AlRuGa (Cmcm)

This crystal was modelled from MgRuGa (Cmcm) by replacing Mg by Al.

r2SCAN: meta-GGA DFT, gave the structure
PBEsol: plane-wave DFT, relaxed for itself
MACE-MPA-0: machine-learned potential, relaxed for itself
HSEsol: hybrid DFT, relaxed for itself

Computing times, on virtual CPUs of a shared AMD EPYC server
Method | k-points | One run
r2SCAN | 9×9×8 | 59 s on 1 CPU
PBEsol | 9×9×8 | 39 s on 1 CPU
r2SCAN+SOC | 9×9×8 | 63 s on 2 CPUs
HSEsol | 7×7×7 | 66 s on 2 CPUs
HSE06 | 7×7×7 | 39 s on 4 CPUs
MACE-MPA-0 | n/a | under 1 s on 1 CPU
PBEsol+DMFT (w2dynamics) | 8×8×8 | not given
One run is the wall time to compute the 6-atom cell from scratch, at fixed geometry with those k-points, plus any analysis of its bands, orbitals and charges, which differs between methods. DMFT's k-points and times are for primitive cells, which can have fewer atoms, and one run covers its bands and all the iterations of its loop.

HSEsol is HSE06's screened hybrid on PBEsol in place of PBE. The density of states is a broadened average over interpolated bands, and can be 20% or more from the value at the Fermi level itself. A review of the runs doubts the density of states, as the average over energy may be far from the value at the Fermi level itself, and can even change the other way.

The crystal is orthorhombic (Cmcm). Its primitive cell in fractional coordinates:
a, b, c = 4.722, 4.722, 4.469 Å; α, β, γ = 90°, 90°, 123.75°
Al 0.9092 0.0908 0.75
Al 0.0908 0.9092 0.25
Ga 0.5858 0.4142 0.75
Ga 0.4142 0.5858 0.25
Ru 0.2459 0.7541 0.75
Ru 0.7541 0.2459 0.25

Property | Method and value
Formation energy (eV/atom) | r2SCAN gives −0.561, PBEsol gives −0.519, MACE-MPA-0 gives −0.512
Volume per atom (Å³) | r2SCAN gives 13.81, PBEsol gives 13.73, MACE-MPA-0 gives 14.10, HSEsol gives 13.46
Bulk modulus (GPa) | PBEsol gives 180, MACE-MPA-0 gives 159
Density of states at E_F (states/eV per atom) | r2SCAN gives 0.16, PBEsol gives 0.21
Shear modulus (GPa) | PBEsol gives 116, MACE-MPA-0 gives 92
Debye temperature from elasticity (K) | PBEsol gives 526, MACE-MPA-0 gives 472
Highest phonon at Γ (cm⁻¹) | PBEsol gives 378, MACE-MPA-0 gives 335, HSEsol gives 401

It has no band gap in r2SCAN, and the states at the Fermi level are mainly Ru d. Dynamical mean-field theory (PBEsol+DMFT in w2dynamics; U = 4.7 eV and J = 0.62 eV on Ru d) describes the paramagnet at 600 K. Such results depend on U and J. The paramagnet is a Fermi liquid. It has a mass enhancement of 1.1 and no large unscreened d moment.

At 0 K, PBEsol finds no imaginary vibration in a supercell of 162 atoms.